Computed properties of Cs2LiAgBrCl3 (Pmm2)

Cs2LiAgBrCl3 was built from Cs2LiAgBr4 (P4mm) by replacing 75% of the Br by Cl in an ordered pattern.

The geometry is from HSE06 (VASP, 520 eV cutoff) under symmetry constraints. Values from r2SCAN (VASP) and the machine-learned potential MACE-MPA-0 follow a separate relaxation.

Computing times, on virtual CPUs of a shared AMD EPYC server
Method | k-points | One run
HSE06 (VASP) | 3×3×2 | 6.6 min on 4 CPUs
r2SCAN (VASP) | 5×5×3 | 5.9 min on 1 CPU
M11 (VASP) | 3×3×2 | 12 min on 4 CPUs
MACE-MPA-0 | n/a | under 1 s on 1 CPU
One run is the wall time to compute the 8-atom cell from scratch, at fixed geometry with those k-points, plus any analysis of its bands, orbitals and charges, which differs between methods. Semilocal runs correct the energies, forces and stresses of HSE06 (VASP) for a coarse k-mesh, and a single run's time leaves them out.

A machine-learned potential finds that this structure, once disturbed, distorts and gains at least 9 meV per atom. The formation energy's elemental references include the Br2 molecule. Optical values are for the mean permittivity over polarisations, from direct transitions, broadened by 0.1 eV or more, and lack excitons, local fields and phonons. They have a k-mesh of their own, which can leave them a few per cent off. For HSE06 they come from its own bands, often on a coarser mesh. The onset of absorption is not the band gap. In tests on known crystals, it was typically 23% too low in PBEsol and 8% too low in r2SCAN, but 9% too high with the hybrid HSE06. They have a k-mesh of their own (10×10×6), which can leave them a few per cent off. In tests on transparent crystals, the index at 589 nm was typically 11% too high in PBEsol and 6% too high in r2SCAN, and 3 or 4% off with the hybrid HSE06. The HSE06 k-mesh is coarse, which can put its gap about 0.05 eV off.

Band gap (eV): HSE06 gives 3.68, r2SCAN gives 2.93
Formation energy (eV/atom): HSE06 gives −1.646, r2SCAN gives −1.769, MACE-MPA-0 gives −1.625
Volume per atom (Å³): HSE06 gives 32.30, r2SCAN gives 31.56, MACE-MPA-0 gives 33.16
Onset of strong absorption (10 per μm), in eV: HSE06 gives 5.52
Reflectance at 589 nm (%): HSE06 gives 6.6, r2SCAN gives 7.7

In HSE06 the gap is indirect; the conduction edge is mainly Ag s. M11 typically makes a semiconductor's gap 4.2 eV too wide. The hybrid M11 in the program VASP disagrees on the band gap, giving 8.49 eV.

At 0 K, PBEsol in the program GPAW finds no imaginary vibration at the zone centre, though MACE-MPA-0 finds it unstable, with imaginary vibration at the zone centre (down to 114i cm⁻¹).

The crystal is orthorhombic (Pmm2). Its primitive cell in extended XYZ format, in Å:
8
Lattice="5.1995 0 0 0 5.0139 0 0 0 9.9114" pbc="T T T"
Li 0 0 5.936
Cl 0 0 3.619
Cl 2.6 2.507 0.475
Cl 2.6 0 6.609
Br 0 2.507 6.894
Ag 2.6 2.507 7.843
Cs 0 0 0.124
Cs 2.6 2.507 3.951